Cubic Dy6Fe16In6Al from first principles

The starting structure is that of Dy6Cu16Al7 (Fm-3m), with Cu replaced by Fe, and the Al on one of its sites replaced by In.

Method
VASP relaxed the atoms and the lattice in PBE, with PBE PAW potentials (Al, Fe_pv, In_d, Dy_3), a 520 eV cutoff, Gaussian smearing of 0.1 eV and 4×4×4 k-points along the computed cell's own vectors. The spins are collinear and spin–orbit coupling is left out, so no moment has an orbital part. An atom's moment is the part within a sphere round it, so the atoms' moments needn't add up to the cell's. In a test, such moments on V to Ni lay typically 0.2 to 0.4 μB from measured ordered moments.

Computing times, on virtual CPUs of a shared Intel Xeon server
Method | k-points | Work | Runs | Total CPU time
PBE (VASP) | 4×4×4 | 1 cell of 29 atoms, relaxed | 5 | 5.4 h
A total includes any relaxation, mostly from another method's geometry, and further runs for band edges, spin states, other properties or references, whose cells and meshes can differ.

A machine-learned potential finds that the relaxed structure, once disturbed, distorts and gains about 8 meV per atom or more. The 4f electrons of Dy are frozen in the core, as in Dy³⁺, so no computed moment includes theirs. By Hund's rules the free ion has 10 μB, from spin and orbit together, and a crystal's field can lower that. The PBE formation energy is against the pure elements, each relaxed by the same method, and has no fitted corrections. In a test on known compounds, such values lay typically 0.05 eV per atom from measured enthalpies, and over 0.18 in one case of ten. It doesn't show whether the crystal is stable against other compounds.

Structure
The crystal is cubic (Fm-3m). Its 29-atom cell in POSCAR format:
Dy6Fe16In6Al
1.0
0 6.3183 6.3183
6.3183 0 6.3183
6.3183 6.3183 0
Al Fe In Dy
1 16 6 6
Direct
0 0 0
0.8823 0.8823 0.353
0.8823 0.353 0.8823
0.353 0.8823 0.8823
0.8823 0.8823 0.8823
0.1177 0.1177 0.647
0.1177 0.647 0.1177
0.647 0.1177 0.1177
0.1177 0.1177 0.1177
0.6831 0.6831 0.9508
0.6831 0.9508 0.6831
0.9508 0.6831 0.6831
0.6831 0.6831 0.6831
0.3169 0.3169 0.0492
0.3169 0.0492 0.3169
0.0492 0.3169 0.3169
0.3169 0.3169 0.3169
0 0 0.5
0.5 0 0.5
0 0.5 0.5
0.5 0.5 0
0 0.5 0
0.5 0 0
0.706 0.706 0.294
0.294 0.706 0.294
0.706 0.294 0.294
0.294 0.294 0.706
0.706 0.294 0.706
0.294 0.706 0.706

Spin moments in μB, without the 4f electrons of Dy, in the same order of atoms:
PBE: −0.04 2.47 2.47 2.47 2.47 2.47 2.47 2.47 2.47 1.89 1.89 1.89 1.89 1.89 1.89 1.89 1.89 −0.12 −0.12 −0.12 −0.12 −0.12 −0.12 −0.37 −0.37 −0.37 −0.37 −0.37 −0.37

Results
Property | Method and value
Net spin moment of the 29-atom cell, without the 4f electrons of Dy | PBE gives 30.79 μB
Formation energy | PBE gives 0.016 eV/atom
Volume | PBE gives 17.40 Å³ per atom

In PBE the state given has antiparallel spins that don't cancel, and no gap or one of under 0.1 eV. Its spins started with sizes of 3 μB on Fe. The crystal was relaxed from a start with parallel spins. No other order was tried, so the true one is left open. The relaxation kept the symmetry of the atoms and their starting spins. Any distortions of under 0.02 Å were then averaged out.